Ta3TiP4 (C2)

Ta3TiP4 was modelled from VP (I41md) by replacing V by Ti, then replacing 75% of the Ti by Ta in an ordered pattern.

How was it computed?
VASP relaxed the cell in r2SCAN, with PBE PAW potentials (P, Ti_sv, Ta_pv), a 450 eV cutoff, Gaussian smearing of 0.1 eV. A copy was also relaxed with PBEsol (VASP) and the machine-learned potential PET-OMat-S.

Computing times, on virtual CPUs of a shared AMD EPYC server
Method | k-points | One run
r2SCAN (VASP) | 9×9×9 | not given
r2SCAN (GPAW) | 9×9×9 | 15 min on 8 CPUs
PBEsol (VASP) | 9×9×9 | not given
PET-OMat-S | n/a | under 1 s on 1 CPU
One run is the wall time to compute the 8-atom cell from scratch, at fixed geometry with those k-points, plus any analysis of its bands, orbitals and charges, which differs between methods.

The formation energy's elemental references include orthorhombic P. The density of states is a broadened average over interpolated bands, and can be 20% or more from the value at the Fermi level itself.

Where are the atoms?
data_Ta3TiP4
_symmetry_space_group_name_H-M 'C2'
_symmetry_Int_Tables_number 5
_cell_length_a 4.698
_cell_length_b 11.381
_cell_length_c 4.697
_cell_angle_alpha 90
_cell_angle_beta 90.11
_cell_angle_gamma 90
loop_
_atom_site_label
_atom_site_fract_x
_atom_site_fract_y
_atom_site_fract_z
P1 0.2482 0.8341 0.2492
P2 0 0.5813 0.5
P3 0 0.0824 0
Ta1 0.2505 0.2483 0.2535
Ti1 0 0.4992 0
Ta2 0 0.9995 0.5

What does the calculation predict?
Method | Formation energy (eV/atom) | Volume per atom (Å³) | Bulk modulus (GPa) | Density of states within 0.4 eV of E_F (states/eV per atom)
r2SCAN | −1.032 | 15.70 | n/a | 0.46
PBEsol | −1.039 | 15.36 | n/a | 0.50
PET-OMat-S | −0.967 | 15.82 | 194 | n/a

It has no band gap in r2SCAN, and the states at the Fermi level are mainly Ta d and Ti d.

What is known of its stability?
At 0 K, PET-OMat-S finds no imaginary vibration in a supercell of 64 atoms. Its r2SCAN energy of mixing from TiP and TaP in the I41md structure is +9 meV/atom.